Relaxed structures: Sr2TiNbO6

The amount of As in Sr2TiNbO6 was varied, by putting it in place of one O atom (next to 2 Ti) in cells of 20 and 10 atoms. In each cell the atoms and the lattice relaxed.

As substituting for O (next to 2 Ti) in Sr2TiNbO6 (P4/mmm), 8.33% As, relaxed in PBE (VASP):
{"group": "I4/mmm", "cell": {"a": 8.011, "c": 8.663}, "sites": [["As", "2a", 0, 0, 0], ["Nb", "4d", 0, 0.5, 0.25], ["O", "2b", 0, 0, 0.5], ["O", "4c", 0, 0.5, 0], ["O", "16n", 0, 0.2538, 0.2759], ["Sr", "8h", 0.2368, 0.2368, 0.5], ["Ti", "4e", 0, 0, 0.2735]]}

As substituting for O (next to 2 Ti) in Sr2TiNbO6 (P4/mmm), 16.7% As, relaxed in PBE (VASP):
10
Lattice="0 0 4.6485 5.7127 0 0 0 5.7127 0" pbc="T T T"
Ti 0 0 0
O 1.461 1.461 0
O 4.252 1.461 0
Nb 2.856 2.856 0
O 1.461 4.252 0
O 4.252 4.252 0
As 0 0 2.324
Sr 2.856 0 2.324
Sr 0 2.856 2.324
O 2.856 2.856 2.324
